Crystal record: Pd2AuIn (P42/mmc)

Pd2AuIn was built from Pd2AuTl (Fm-3m) by rearranging the Au and Tl atoms into a pattern of space group P42/mmc, then replacing Tl by In.

Method
The geometry is from r2SCAN (VASP, 450 eV cutoff) under symmetry constraints. Values from PBEsol (VASP) and the machine-learned potential PET-OMat-S follow a separate relaxation.

Computing times, on virtual CPUs of a shared Intel Xeon server
Method | k-points | One run
r2SCAN (VASP) | 5×5×6 | not given
r2SCAN (GPAW) | 5×5×6 | 6.9 min on 8 CPUs
PBEsol (VASP) | 5×5×6 | not given
SCAN (VASP) | 5×5×6 | not given
PET-OMat-S | n/a | under 1 s on 1 CPU
One run is the wall time to compute the 16-atom cell from scratch, at fixed geometry with those k-points, plus any analysis of its bands, orbitals and charges, which differs between methods.

The density of states is a broadened average over interpolated bands, and can be 20% or more from the value at the Fermi level itself.

Structure
data_Pd2AuIn
_symmetry_space_group_name_H-M 'P42/mmc'
_symmetry_Int_Tables_number 131
_cell_length_a 6.665
_cell_length_b 6.665
_cell_length_c 6.058
_cell_angle_alpha 90
_cell_angle_beta 90
_cell_angle_gamma 90
loop_
_atom_site_label
_atom_site_fract_x
_atom_site_fract_y
_atom_site_fract_z
Pd1 0.2541 0.2541 0.25
Au1 0 0.5 0
Au2 0 0 0
In1 0.5 0.5 0
In2 0.5 0 0

Stability
At 0 K, PET-OMat-S finds almost no stiffness against one strain.

Properties
Formation energy (eV/atom): r2SCAN gives −0.410, PBEsol gives −0.382, PET-OMat-S gives −0.381
Volume per atom (Å³): r2SCAN gives 16.82, PBEsol gives 16.37, PET-OMat-S gives 17.25
Density of states within 0.4 eV of E_F (states/eV per atom): r2SCAN gives 0.33, PBEsol gives 0.34

It has no band gap in r2SCAN.